Relaxed structures: PbSn

One point defect at a time was put into PbSn: Sn vacancy; Pb vacancy. The perfect cell has 32 atoms. Its lattice was held, and the atoms relaxed.

PbSn (F-43m), relaxed in PBE (VASP):
{"group": "F-43m", "cell": {"a": 6.867}, "sites": [["Pb", "4c", 0.25, 0.25, 0.25], ["Sn", "4b", 0, 0, 0.5]]}

A neutral Sn vacancy in PbSn (F-43m), 32-atom cell, relaxed in PBE (VASP):
{"group": "I-43m", "cell": {"a": 13.734}, "sites": [["Pb", "8c", 0.0992, 0.0992, 0.9008], ["Pb", "24g", 0.127, 0.127, 0.3723], ["Sn", "6b", 0, 0, 0.5], ["Sn", "24g", 0.0063, 0.243, 0.757]]}

A neutral Pb vacancy in PbSn (F-43m), 32-atom cell, relaxed in PBE (VASP):
{"group": "I-43m", "cell": {"a": 13.734}, "sites": [["Pb", "6b", 0, 0, 0.5], ["Pb", "24g", 0.0055, 0.24, 0.24], ["Sn", "8c", 0.0895, 0.0895, 0.0895], ["Sn", "24g", 0.1272, 0.3716, 0.3716]]}
